Relaxed structures: VFeCoSi

Films of VFeCoSi with (110) faces were cut to different thicknesses. Each has the bulk's composition, and bare surfaces. The in-plane lattice was held at the bulk's, and all atoms relaxed.

The (110) surface of VFeCoSi (F-43m), 4.0 Å film, spin-polarized, relaxed in PBE (VASP):
8
Lattice="5.6498 0 0 0 3.995 0 0 0 14.9972" pbc="T T F"
Si 2.822 1.997 6.465
V 5.583 1.997 6.55
Fe 1.534 0 6.612
Co 4.185 0 6.592
V 2.758 0 8.447
Co 1.361 1.997 8.405
Fe 4.359 1.997 8.385
Si 5.647 0 8.532

The (110) surface of VFeCoSi (F-43m), 6.0 Å film, spin-polarized, relaxed in PBE (VASP):
12
Lattice="5.6498 0 0 0 3.995 0 0 0 16.9944" pbc="T T F"
Si 2.817 1.997 6.47
V 5.633 1.997 6.485
Fe 1.446 0 6.626
Co 4.228 0 6.636
Si 0.009 0 8.497
V 2.806 0 8.497
Co 1.358 1.997 8.497
Fe 4.303 1.997 8.497
Fe 1.446 0 10.369
Co 4.228 0 10.358
Si 2.817 1.997 10.524
V 5.633 1.997 10.509

The (110) surface of VFeCoSi (F-43m), 8.0 Å film, spin-polarized, relaxed in PBE (VASP) (doubtful):
16
Lattice="5.6498 0 0 0 3.995 0 0 0 18.9916" pbc="T T F"
Si 2.815 1.997 6.47
V 5.641 1.997 6.502
Fe 1.45 0 6.639
Co 4.243 0 6.634
V 2.809 0 8.455
Si 5.649 0 8.505
Co 1.383 1.997 8.518
Fe 4.26 1.997 8.491
Fe 1.435 0 10.501
Co 4.208 0 10.474
Si 2.824 1.997 10.487
V 5.634 1.997 10.537
Co 1.418 1.997 12.358
Fe 4.275 1.997 12.353
V 2.816 0 12.489
Si 5.639 0 12.522
